Relaxed structures: LaAuSe2

Biaxial strain was applied to LaAuSe2 in the (010) plane. Positive strain is tensile. Indices refer to the conventional cell of the ordered crystal (Pnnm). The atoms and the rest of the lattice relaxed, so that the only stress is the imposed one.

LaAuSe2 (Pnnm), relaxed in optB88-vdW (VASP):
{"group": "Pnnm", "cell": {"a": 6.436, "b": 7.692, "c": 4.602}, "sites": [["Au", "2c", 0, 0.5, 0], ["La", "2a", 0, 0, 0], ["Se", "4g", 0.1957, 0.8019, 0.5]]}

LaAuSe2 (Pnnm), relaxed in r2SCAN+SOC (our DFT code):
{"group": "Pnnm", "cell": {"a": 6.507, "b": 7.649, "c": 4.614}, "sites": [["Au", "2c", 0, 0.5, 0], ["La", "2a", 0, 0, 0], ["Se", "4g", 0.2024, 0.807, 0.5]]}

LaAuSe2 (Pnnm), relaxed in WC (SIESTA):
{"group": "Pnnm", "cell": {"a": 6.285, "b": 7.542, "c": 4.581}, "sites": [["Au", "2c", 0, 0.5, 0], ["La", "2a", 0, 0, 0], ["Se", "4g", 0.1861, 0.7968, 0.5]]}

LaAuSe2 (Pnnm), -1.5% biaxial strain in the (010) plane, relaxed in HSE06 (our DFT code):
{"group": "Pnnm", "cell": {"a": 6.492, "b": 7.737, "c": 4.544}, "sites": [["Au", "2c", 0, 0.5, 0], ["La", "2a", 0, 0, 0], ["Se", "4g", 0.2033, 0.8066, 0.5]]}

LaAuSe2 (Pnnm), -1.5% biaxial strain in the (010) plane, relaxed in PBEsol (our DFT code):
{"group": "Pnnm", "cell": {"a": 6.221, "b": 7.708, "c": 4.501}, "sites": [["Au", "2c", 0, 0.5, 0], ["La", "2a", 0, 0, 0], ["Se", "4g", 0.1952, 0.8009, 0.5]]}

LaAuSe2 (Pnnm), -1.5% biaxial strain in the (010) plane, relaxed in r2SCAN (our DFT code):
{"group": "Pnnm", "cell": {"a": 6.434, "b": 7.786, "c": 4.543}, "sites": [["Au", "2c", 0, 0.5, 0], ["La", "2a", 0, 0, 0], ["Se", "4g", 0.2026, 0.8055, 0.5]]}

LaAuSe2 (Pnnm), -1.5% biaxial strain in the (010) plane, relaxed in optB88-vdW (VASP):
{"group": "Pnnm", "cell": {"a": 6.34, "b": 7.849, "c": 4.534}, "sites": [["Au", "2c", 0, 0.5, 0], ["La", "2a", 0, 0, 0], ["Se", "4g", 0.1963, 0.8009, 0.5]]}

LaAuSe2 (Pnnm), -1.5% biaxial strain in the (010) plane, relaxed in r2SCAN+SOC (our DFT code):
{"group": "Pnnm", "cell": {"a": 6.409, "b": 7.804, "c": 4.545}, "sites": [["Au", "2c", 0, 0.5, 0], ["La", "2a", 0, 0, 0], ["Se", "4g", 0.203, 0.8058, 0.5]]}

LaAuSe2 (Pnnm), -3% biaxial strain in the (010) plane, relaxed in HSE06 (our DFT code):
{"group": "Pnnm", "cell": {"a": 6.393, "b": 7.887, "c": 4.475}, "sites": [["Au", "2c", 0, 0.5, 0], ["La", "2a", 0, 0, 0], ["Se", "4g", 0.2038, 0.8053, 0.5]]}

LaAuSe2 (Pnnm), -3% biaxial strain in the (010) plane, relaxed in PBEsol (our DFT code):
{"group": "Pnnm", "cell": {"a": 6.126, "b": 7.867, "c": 4.433}, "sites": [["Au", "2c", 0, 0.5, 0], ["La", "2a", 0, 0, 0], ["Se", "4g", 0.196, 0.7999, 0.5]]}

LaAuSe2 (Pnnm), -3% biaxial strain in the (010) plane, relaxed in r2SCAN (our DFT code):
{"group": "Pnnm", "cell": {"a": 6.336, "b": 7.943, "c": 4.474}, "sites": [["Au", "2c", 0, 0.5, 0], ["La", "2a", 0, 0, 0], ["Se", "4g", 0.2033, 0.8044, 0.5]]}

LaAuSe2 (Pnnm), -3% biaxial strain in the (010) plane, relaxed in optB88-vdW (VASP):
{"group": "Pnnm", "cell": {"a": 6.244, "b": 8.01, "c": 4.465}, "sites": [["Au", "2c", 0, 0.5, 0], ["La", "2a", 0, 0, 0], ["Se", "4g", 0.1971, 0.8001, 0.5]]}

LaAuSe2 (Pnnm), -3% biaxial strain in the (010) plane, relaxed in r2SCAN+SOC (our DFT code):
{"group": "Pnnm", "cell": {"a": 6.312, "b": 7.963, "c": 4.476}, "sites": [["Au", "2c", 0, 0.5, 0], ["La", "2a", 0, 0, 0], ["Se", "4g", 0.2037, 0.8047, 0.5]]}

LaAuSe2 (Pnnm), -4.5% biaxial strain in the (010) plane, relaxed in HSE06 (our DFT code):
{"group": "Pnnm", "cell": {"a": 6.294, "b": 8.039, "c": 4.406}, "sites": [["Au", "2c", 0, 0.5, 0], ["La", "2a", 0, 0, 0], ["Se", "4g", 0.2044, 0.8043, 0.5]]}

LaAuSe2 (Pnnm), -4.5% biaxial strain in the (010) plane, relaxed in PBEsol (our DFT code):
{"group": "Pnnm", "cell": {"a": 6.032, "b": 8.027, "c": 4.364}, "sites": [["Au", "2c", 0, 0.5, 0], ["La", "2a", 0, 0, 0], ["Se", "4g", 0.1972, 0.7991, 0.5]]}

LaAuSe2 (Pnnm), -4.5% biaxial strain in the (010) plane, relaxed in r2SCAN (our DFT code):
{"group": "Pnnm", "cell": {"a": 6.238, "b": 8.102, "c": 4.405}, "sites": [["Au", "2c", 0, 0.5, 0], ["La", "2a", 0, 0, 0], ["Se", "4g", 0.2042, 0.8035, 0.5]]}

LaAuSe2 (Pnnm), -4.5% biaxial strain in the (010) plane, relaxed in optB88-vdW (VASP):
{"group": "Pnnm", "cell": {"a": 6.147, "b": 8.173, "c": 4.396}, "sites": [["Au", "2c", 0, 0.5, 0], ["La", "2a", 0, 0, 0], ["Se", "4g", 0.1981, 0.7994, 0.5]]}

LaAuSe2 (Pnnm), -4.5% biaxial strain in the (010) plane, relaxed in r2SCAN+SOC (our DFT code):
{"group": "Pnnm", "cell": {"a": 6.214, "b": 8.123, "c": 4.407}, "sites": [["Au", "2c", 0, 0.5, 0], ["La", "2a", 0, 0, 0], ["Se", "4g", 0.2046, 0.8038, 0.5]]}

LaAuSe2 (Pnnm), -4.5% biaxial strain in the (010) plane, relaxed in WC (SIESTA):
{"group": "Pnnm", "cell": {"a": 6.004, "b": 8.01, "c": 4.375}, "sites": [["Au", "2c", 0, 0.5, 0], ["La", "2a", 0, 0, 0], ["Se", "4g", 0.1884, 0.7946, 0.5]]}

LaAuSe2 (Pnnm), -4.5% biaxial strain in the (010) plane, other dimensions held, relaxed in HSE06 (our DFT code):
{"group": "Pnnm", "cell": {"a": 6.294, "b": 7.592, "c": 4.406}, "sites": [["Au", "2c", 0, 0.5, 0], ["La", "2a", 0, 0, 0], ["Se", "4g", 0.1972, 0.799, 0.5]]}

LaAuSe2 (Pnnm), -4.5% biaxial strain in the (010) plane, other dimensions held, relaxed in PBEsol (our DFT code):
{"group": "Pnnm", "cell": {"a": 6.032, "b": 7.554, "c": 4.364}, "sites": [["Au", "2c", 0, 0.5, 0], ["La", "2a", 0, 0, 0], ["Se", "4g", 0.1873, 0.7933, 0.5]]}

LaAuSe2 (Pnnm), -4.5% biaxial strain in the (010) plane, other dimensions held, relaxed in r2SCAN (our DFT code):
{"group": "Pnnm", "cell": {"a": 6.238, "b": 7.633, "c": 4.405}, "sites": [["Au", "2c", 0, 0.5, 0], ["La", "2a", 0, 0, 0], ["Se", "4g", 0.1963, 0.7982, 0.5]]}

LaAuSe2 (Pnnm), -4.5% biaxial strain in the (010) plane, other dimensions held, relaxed in optB88-vdW (VASP):
{"group": "Pnnm", "cell": {"a": 6.147, "b": 7.691, "c": 4.396}, "sites": [["Au", "2c", 0, 0.5, 0], ["La", "2a", 0, 0, 0], ["Se", "4g", 0.1891, 0.7936, 0.5]]}

LaAuSe2 (Pnnm), -4.5% biaxial strain in the (010) plane, other dimensions held, relaxed in r2SCAN+SOC (our DFT code):
{"group": "Pnnm", "cell": {"a": 6.214, "b": 7.648, "c": 4.407}, "sites": [["Au", "2c", 0, 0.5, 0], ["La", "2a", 0, 0, 0], ["Se", "4g", 0.1966, 0.7985, 0.5]]}
